Hexagonal AuAg2Sb from first principles

This crystal was derived from AuAg2In (P-6m2; itself made from Ag3In by substitution) by replacing In by Sb.

VASP relaxed the cell in PBEsol, with PBE PAW potentials (Ag, Sb, Au), a 450 eV cutoff, Gaussian smearing of 0.1 eV. A copy was also relaxed with the machine-learned potential MACE-MPA-0.

Computing times, on virtual CPUs of a shared server
Method | k-points | One run
PBEsol (VASP) | 14×14×4 | 29 s on 1 CPU
r2SCAN (VASP) | 14×14×4 | 2.3 min on 1 CPU
MACE-MPA-0 | n/a | under 1 s on 1 CPU
One run is the wall time to compute the 4-atom cell from scratch, at fixed geometry with those k-points, plus any analysis of its bands, orbitals and charges, which differs between methods.

PBEsol: This metal's shear constants change too much with the k-mesh or smearing to give. The plasma energy is the unscreened one, from the bands' slopes on the Fermi surface, which was sampled on a fine grid of its own, and not on the k-mesh. It is not the plasmon's energy, which is shifted by transitions between bands. Among metals that have been measured, Drude fits to optical data mostly come within 10% of such values for simple and noble metals. They are up to about 40% lower for transition metals and their compounds, and lower still for strongly correlated ones. The mean over directions is a root mean square. Spin-orbit coupling can matter with Au: in tests on metals with 5d elements, it lowered the plasma energy by 5% typically and 17% at most. The product ρλ of resistivity and mean free path follows from the Fermi surface alone, which was sampled on a fine grid of its own, and not on the k-mesh. It assumes one mean free path λ for all electrons, and gives neither ρ nor λ by itself. The smaller it is, the less resistivity a thin film's or wire's surfaces add. As a guide to real films it is rough: among metals that have been measured, fits to resistivity against thickness match it for some, and are larger for most, at times tenfold. The mean over directions is a harmonic one, and can be far from the value in any one direction: here the values in the basal plane and along c differ by a factor of up to 1.7. Spin-orbit coupling can matter with Au: in tests on W and Pt, it raised ρλ by 10 to 25%.

The crystal is hexagonal (P-6m2). Its primitive cell in JSON:
{"lattice_angstrom": [[3.0858, 0.0, 0.0], [-1.5429, 2.6724, 0.0], [0.0, 0.0, 9.3061]], "species": ["Ag", "Ag", "Sb", "Au"], "fractional": [[0.3333, 0.6667, 0.2652], [0.3333, 0.6667, 0.7348], [0.0, 0.0, 0.0], [0.0, 0.0, 0.5]]}

Method | Formation energy (eV/atom) | Volume per atom (Å³) | Drude plasma energy (mean over directions), in eV | Resistivity times mean free path, ρλ (mean over directions), in 10⁻¹⁶ Ω m²
PBEsol | 0.119 | 19.19 | 8.04 | 9.6
MACE-MPA-0 | 0.106 | 20.54 | n/a | n/a

It has no band gap in PBEsol.

At 0 K, MACE-MPA-0 finds no imaginary vibration in a supercell of 64 atoms. In PBEsol it is unstable against its elements.